Relaxed structures: MoWS2Se2

Biaxial strain was applied to MoWS2Se2 in the (0001) plane. Positive strain is tensile. Indices refer to the conventional cell of the ordered crystal (P-6m2). The atoms and the rest of the lattice relaxed, so that the only stress is the imposed one.

MoWS2Se2 (P-6m2), -0.75% biaxial strain in the (0001) plane, relaxed in PBE+D3(BJ) (VASP):
{"group": "P-6m2", "cell": {"a": 3.187, "c": 12.487}, "sites": [["Mo", "1e", "2/3", "1/3", 0], ["S", "2i", "2/3", "1/3", 0.3748], ["Se", "2h", "1/3", "2/3", 0.1369], ["W", "1d", "1/3", "2/3", 0.5]]}

MoWS2Se2 (P-6m2), +0.75% biaxial strain in the (0001) plane, relaxed in PBE+D3(BJ) (VASP):
{"group": "P-6m2", "cell": {"a": 3.235, "c": 12.42}, "sites": [["Mo", "1e", "2/3", "1/3", 0], ["S", "2i", "2/3", "1/3", 0.3754], ["Se", "2h", "1/3", "2/3", 0.1361], ["W", "1d", "1/3", "2/3", 0.5]]}

MoWS2Se2 (P-6m2), +1.5% biaxial strain in the (0001) plane, relaxed in PBE+D3(BJ) (VASP):
{"group": "P-6m2", "cell": {"a": 3.259, "c": 12.388}, "sites": [["Mo", "1e", "2/3", "1/3", 0], ["S", "2i", "2/3", "1/3", 0.3757], ["Se", "2h", "1/3", "2/3", 0.1358], ["W", "1d", "1/3", "2/3", 0.5]]}

MoWS2Se2 (P-6m2), +1.5% biaxial strain in the (0001) plane, other dimensions held, relaxed in PBE+D3(BJ) (VASP):
{"group": "P-6m2", "cell": {"a": 3.259, "c": 12.453}, "sites": [["Mo", "1e", "2/3", "1/3", 0], ["S", "2i", "2/3", "1/3", 0.3763], ["Se", "2h", "1/3", "2/3", 0.1351], ["W", "1d", "1/3", "2/3", 0.5]]}
